Relaxed structures: ZrTi5

Hydrostatic pressure was applied to ZrTi5. The atoms and the lattice relaxed at each pressure.

ZrTi5 (P-6m2), at 5 GPa, relaxed in PBEsol (GPAW):
{"group": "P-6m2", "cell": {"a": 2.9, "c": 13.934}, "sites": [["Ti", "1c", "1/3", "2/3", 0], ["Ti", "2h", "1/3", "2/3", 0.32], ["Ti", "2i", "2/3", "1/3", 0.1613], ["Zr", "1f", "2/3", "1/3", 0.5]]}

ZrTi5 (P-6m2), at 10 GPa, relaxed in PBEsol (GPAW):
{"group": "P-6m2", "cell": {"a": 2.865, "c": 13.784}, "sites": [["Ti", "1c", "1/3", "2/3", 0], ["Ti", "2h", "1/3", "2/3", 0.3202], ["Ti", "2i", "2/3", "1/3", 0.1613], ["Zr", "1f", "2/3", "1/3", 0.5]]}

ZrTi5 (P-6m2), at 20 GPa, relaxed in PBEsol (GPAW):
{"group": "P-6m2", "cell": {"a": 2.803, "c": 13.539}, "sites": [["Ti", "1c", "1/3", "2/3", 0], ["Ti", "2h", "1/3", "2/3", 0.3205], ["Ti", "2i", "2/3", "1/3", 0.1612], ["Zr", "1f", "2/3", "1/3", 0.5]]}
